Hexagonal KNiSiO4 from first principles

The starting structure is that of KAlSiO4 (P63), with Al replaced by Ni.

Method
VASP relaxed the atoms and the lattice in PBE+U, with PBE PAW potentials (O, Si, K_sv, Ni_pv), a 520 eV cutoff, Gaussian smearing of 0.05 eV, U = 6.2 eV on Ni d and 4×3×3 k-points along the computed cell's own vectors. r2SCAN was run once at that geometry, with no U, from the same starting spins. The spins are collinear and spin–orbit coupling is left out, so no moment has an orbital part. An atom's moment is the part within a sphere round it, so the atoms' moments needn't add up to the cell's. In a test, such moments on V to Ni lay typically 0.2 to 0.4 μB from measured ordered moments. In a test, a search of spin orders like the one below ended with antiparallel spins for three in four known antiferromagnets, and with parallel ones for seven in eight ferromagnets.

Computing times, on virtual CPUs of a shared Intel Xeon server
Method | k-points | Work | Runs | Total CPU time
PBE+U (VASP) | 4×3×3 | 1 cell of 28 atoms, relaxed | 16 | 8.1 h
r2SCAN (VASP) | 4×3×3 | 1 cell of 28 atoms, fixed geometry | 1 | 75 min
A total includes any relaxation, mostly from another method's geometry, and further runs for band edges, spin states, other properties or references, whose cells and meshes can differ.

A machine-learned potential finds that the relaxed structure, once disturbed, distorts and gains about 7 meV per atom or more. The PBE+U formation energy is against the pure elements, each relaxed by the same method but with no U on Ni. It includes the fitted corrections of Wang et al. (2021) that the Materials Project uses: −0.687 eV for each O and −2.541 eV for each Ni. In a test on known compounds, such values lay typically 0.05 eV per atom from measured enthalpies, and over 0.18 in one case of ten. It doesn't show whether the crystal is stable against other compounds.

Structure
The crystal is hexagonal (P63). Its 28-atom cell in JSON:
{"lattice_angstrom": [[-5.2399, 0.0, 0.0], [0.0, 0.0, -9.0473], [0.0, -9.0758, 0.0]], "species": ["O", "O", "O", "O", "O", "O", "O", "O", "O", "O", "O", "O", "O", "O", "O", "O", "Si", "Si", "Si", "Si", "K", "K", "K", "K", "Ni", "Ni", "Ni", "Ni"], "fractional": [[0.3336, 0.011, 0.6905], [0.1311, 0.511, 0.512], [0.7025, 0.511, 0.6784], [0.7975, 0.011, 0.8216], [0.3689, 0.011, 0.988], [0.1664, 0.511, 0.8095], [0.5, 0.2485, 0.8333], [0.0, 0.7485, 0.6667], [0.8336, 0.011, 0.1905], [0.6311, 0.511, 0.012], [0.2025, 0.511, 0.1784], [0.2975, 0.011, 0.3216], [0.8689, 0.011, 0.488], [0.6664, 0.511, 0.3095], [0.0, 0.2485, 0.3333], [0.5, 0.7485, 0.1667], [0.5, 0.0675, 0.8333], [0.0, 0.5675, 0.6667], [0.0, 0.0675, 0.3333], [0.5, 0.5675, 0.1667], [0.0, 0.2608, 0.0], [0.0, 0.7608, 0.0], [0.5, 0.2608, 0.5], [0.5, 0.7608, 0.5], [0.0, 0.9496, 0.6667], [0.5, 0.4496, 0.8333], [0.5, 0.9496, 0.1667], [0.0, 0.4496, 0.3333]]}

Spin moments in μB, in the same order of atoms:
PBE+U: 0.13 0.15 −0.15 0.15 −0.15 −0.13 −0.14 0.14 −0.13 −0.15 0.15 −0.15 0.15 0.13 0.14 −0.14 −0.01 0.01 0.01 −0.01 0.00 0.00 0.00 0.00 2.14 −2.14 −2.14 2.14
r2SCAN: 0.16 0.18 −0.18 0.18 −0.18 −0.16 −0.17 0.17 −0.16 −0.18 0.18 −0.18 0.18 0.16 0.17 −0.17 −0.01 0.01 0.01 −0.01 0.00 0.00 0.00 0.00 2.00 −2.00 −2.00 2.00

Results
Property | Method and value
Net spin moment of the 28-atom cell | PBE+U gives 0.00 μB, r2SCAN gives 0.00 μB
Formation energy | PBE+U gives −2.163 eV/atom
Volume | PBE+U gives 15.37 Å³ per atom

In PBE+U the state given has antiparallel spins that cancel, and a gap at the computed k-points. Its spins started with sizes of 1 μB on Ni. The cell was doubled to hold this order. The crystal was first relaxed from a start with parallel spins, and two other patterns of signs were then tried at that geometry. The lower lay 8 meV per atom of Ni below the first state, so it was relaxed in its turn and is the one given. The first had parallel spins, with a net moment of 12.00 μB for this cell. So small a difference leaves the true order open. The relaxation kept the symmetry of the atoms and their starting spins. Any distortions of under 0.02 Å were then averaged out.